Relaxed structures: BaCdAlSi2

One point defect at a time was put into BaCdAlSi2: Al vacancy; Si vacancy (next to 1 Al and 3 Cd); Cd vacancy. The perfect cell has 30 atoms. Its lattice was held, and the atoms relaxed.

A neutral Al vacancy in BaCdAlSi2 (P3m1), 30-atom cell, relaxed in PBE (Quantum ESPRESSO):
{"group": "P31m", "cell": {"a": 7.57, "c": 15.722}, "sites": [["Al", "1a", 0, 0, 0.3039], ["Al", "2b", "1/3", "2/3", 0.3047], ["Al", "2b", "1/3", "2/3", 0.8011], ["Ba", "3c", 0, 0.3369, 0.9965], ["Ba", "3c", 0, 0.3432, 0.4913], ["Cd", "3c", 0, 0.668, 0.1814], ["Cd", "3c", 0, 0.7012, 0.677], ["Si", "1a", 0, 0, 0.1353], ["Si", "1a", 0, 0, 0.8185], ["Si", "2b", "1/3", "2/3", 0.1377], ["Si", "2b", "1/3", "2/3", 0.6381], ["Si", "3c", 0, 0.6689, 0.3564], ["Si", "3c", 0, 0.6793, 0.8537]]}

A neutral Si vacancy (next to 1 Al and 3 Cd) in BaCdAlSi2 (P3m1), 30-atom cell, relaxed in PBE (Quantum ESPRESSO):
{"group": "P31m", "cell": {"a": 7.57, "c": 15.722}, "sites": [["Al", "1a", 0, 0, 0.3101], ["Al", "1a", 0, 0, 0.8176], ["Al", "2b", "1/3", "2/3", 0.3107], ["Al", "2b", "1/3", "2/3", 0.8102], ["Ba", "3c", 0, 0.3346, 0.0001], ["Ba", "3c", 0, 0.3416, 0.4983], ["Cd", "3c", 0, 0.6677, 0.1868], ["Cd", "3c", 0, 0.6954, 0.6851], ["Si", "1a", 0, 0, 0.1413], ["Si", "2b", "1/3", "2/3", 0.1432], ["Si", "2b", "1/3", "2/3", 0.6442], ["Si", "3c", 0, 0.6678, 0.8581], ["Si", "3c", 0, 0.6684, 0.3621]]}

A neutral Cd vacancy in BaCdAlSi2 (P3m1), 30-atom cell, relaxed in PBE (Quantum ESPRESSO):
{"group": "P31m", "cell": {"a": 7.57, "c": 15.722}, "sites": [["Al", "3c", 0, 0.3324, 0.3101], ["Al", "3c", 0, 0.3481, 0.8165], ["Ba", "3c", 0, 0.6629, 0.0032], ["Ba", "3c", 0, 0.6644, 0.496], ["Cd", "1a", 0, 0, 0.184], ["Cd", "2b", "1/3", "2/3", 0.1837], ["Cd", "2b", "1/3", "2/3", 0.6714], ["Si", "1a", 0, 0, 0.3627], ["Si", "1a", 0, 0, 0.8131], ["Si", "2b", "1/3", "2/3", 0.3609], ["Si", "2b", "1/3", "2/3", 0.851], ["Si", "3c", 0, 0.1895, 0.6729], ["Si", "3c", 0, 0.3333, 0.1412]]}
